Orthorhombic Co2Ti4Si2Ge3 from first principles

The starting structure is that of Ti4Cr2Ge5 (Ibam), with Cr replaced by Co, and the Ge on one of its sites replaced by Si.

VASP relaxed the atoms and the lattice in PBE, with PBE PAW potentials (Si, Ti_pv, Co, Ge_d), a 520 eV cutoff, Gaussian smearing of 0.1 eV and 5×5×5 k-points along the computed cell's own vectors. The spins are collinear and spin–orbit coupling is left out, so no moment has an orbital part. An atom's moment is the part within a sphere round it, so the atoms' moments needn't add up to the cell's.

Computing times, on virtual CPUs of a shared server
Method | k-points | Work | Runs | Total CPU time
PBE (VASP) | 5×5×5 | 1 cell of 22 atoms, relaxed | 4 | 3.8 h
A total includes any relaxation, mostly from another method's geometry, and further runs for band edges, spin states, other properties or references, whose cells and meshes can differ.

A machine-learned potential finds that the relaxed structure, once disturbed, distorts and gains about 17 meV per atom or more. The PBE formation energy is against the pure elements, each relaxed by the same method, and has no fitted corrections. In a test on known compounds, such values lay typically 0.05 eV per atom from measured enthalpies, and over 0.18 in one case of ten. It doesn't show whether the crystal is stable against other compounds.

The crystal is orthorhombic, Ibam (No. 72), with a = 7.689 Å, b = 16.124 Å, c = 5.048 Å. These and the sites are of the conventional cell, and the computed one has 22 atoms.

Element | Site | Position | Spin moment in PBE (μB)
Si | 8j | 0.2889, 0.2836, 0 | 0.00
Ti | 8j | 0.0936, 0.1436, 0 | 0.00
Ti | 8j | 0.2264, 0.4389, 0 | 0.00
Co | 8g | 0, 0.2927, 1/4 | 0.00
Ge | 8j | 0.3997, 0.0868, 0 | 0.00
Ge | 4a | 0, 0, 1/4 | 0.00

Net spin moment of the 22-atom cell: PBE gives 0.00 μB
Formation energy: PBE gives −0.562 eV/atom
Volume: PBE gives 14.22 Å³ per atom

In PBE the state given has no atom with a moment of 0.1 μB or more, and no gap or one of under 0.1 eV. Its spins started with sizes of 2.5 μB on Co. The crystal was first relaxed from a start with parallel spins, and two other patterns of signs were then tried at that geometry. Both ended with much the same moments as the first. An order that wasn't tried may lie lower. The relaxation kept the symmetry of the atoms and their starting spins. Any distortions of under 0.02 Å were then averaged out.